Relaxed structures: Nb2Ru

In Nb2Ru, every Nb atom was replaced by Mo, Hf or W. Each began in the structure of Nb2Ru, and the atoms and the lattice relaxed within its symmetry.

Nb2Ru (I4/mmm), relaxed in PBEsol (GPAW):
{"group": "I4/mmm", "cell": {"a": 3.181, "c": 9.57}, "sites": [["Nb", "4e", 0, 0, 0.3365], ["Ru", "2a", 0, 0, 0]]}

Nb2Ru (I4/mmm), relaxed in LDA (VASP):
{"group": "I4/mmm", "cell": {"a": 3.177, "c": 9.548}, "sites": [["Nb", "4e", 0, 0, 0.3369], ["Ru", "2a", 0, 0, 0]]}

Nb2Ru (I4/mmm), relaxed in r2SCAN+rVV10 (VASP):
{"group": "I4/mmm", "cell": {"a": 3.208, "c": 9.707}, "sites": [["Nb", "4e", 0, 0, 0.3369], ["Ru", "2a", 0, 0, 0]]}

Nb2Ru (I4/mmm), relaxed in SCAN+rVV10 (VASP):
{"group": "I4/mmm", "cell": {"a": 3.19, "c": 9.623}, "sites": [["Nb", "4e", 0, 0, 0.3369], ["Ru", "2a", 0, 0, 0]]}

Mo2Ru (I4/mmm), unstable to distortion according to a learned potential, relaxed in r2SCAN (VASP):
{"group": "I4/mmm", "cell": {"a": 3.138, "c": 9.258}, "sites": [["Mo", "4e", 0, 0, 0.3273], ["Ru", "2a", 0, 0, 0]]}

Mo2Ru (I4/mmm), unstable to distortion according to a learned potential, relaxed in PBEsol (GPAW):
{"group": "I4/mmm", "cell": {"a": 3.122, "c": 9.142}, "sites": [["Mo", "4e", 0, 0, 0.3282], ["Ru", "2a", 0, 0, 0]]}

Hf2Ru (I4/mmm), relaxed in r2SCAN (VASP):
{"group": "I4/mmm", "cell": {"a": 3.243, "c": 10.473}, "sites": [["Hf", "4e", 0, 0, 0.3477], ["Ru", "2a", 0, 0, 0]]}

Hf2Ru (I4/mmm), relaxed in PBEsol (GPAW):
{"group": "I4/mmm", "cell": {"a": 3.228, "c": 10.383}, "sites": [["Hf", "4e", 0, 0, 0.3472], ["Ru", "2a", 0, 0, 0]]}

W2Ru (I4/mmm), unstable to distortion according to a learned potential, relaxed in r2SCAN (VASP):
{"group": "I4/mmm", "cell": {"a": 3.149, "c": 9.328}, "sites": [["Ru", "2a", 0, 0, 0], ["W", "4e", 0, 0, 0.3286]]}

W2Ru (I4/mmm), unstable to distortion according to a learned potential, relaxed in PBEsol (GPAW):
{"group": "I4/mmm", "cell": {"a": 3.141, "c": 9.208}, "sites": [["Ru", "2a", 0, 0, 0], ["W", "4e", 0, 0, 0.3294]]}

W2Ru (I4/mmm), unstable to distortion according to a learned potential, relaxed in LDA (VASP):
{"group": "I4/mmm", "cell": {"a": 3.12, "c": 9.152}, "sites": [["Ru", "2a", 0, 0, 0], ["W", "4e", 0, 0, 0.3291]]}

W2Ru (I4/mmm), unstable to distortion according to a learned potential, relaxed in r2SCAN+rVV10 (VASP):
{"group": "I4/mmm", "cell": {"a": 3.132, "c": 9.278}, "sites": [["Ru", "2a", 0, 0, 0], ["W", "4e", 0, 0, 0.3282]]}

W2Ru (I4/mmm), unstable to distortion according to a learned potential, relaxed in SCAN+rVV10 (VASP):
{"group": "I4/mmm", "cell": {"a": 3.128, "c": 9.27}, "sites": [["Ru", "2a", 0, 0, 0], ["W", "4e", 0, 0, 0.3279]]}

Hf2Ru (I4/mmm), held on the lattice of Nb2Ru, relaxed in r2SCAN (VASP):
{"group": "I4/mmm", "cell": {"a": 3.2, "c": 9.682}, "sites": [["Hf", "4e", 0, 0, 0.3448], ["Ru", "2a", 0, 0, 0]]}

Hf2Ru (I4/mmm), held on the lattice of Nb2Ru, relaxed in PBEsol (GPAW):
{"group": "I4/mmm", "cell": {"a": 3.181, "c": 9.57}, "sites": [["Hf", "4e", 0, 0, 0.3439], ["Ru", "2a", 0, 0, 0]]}
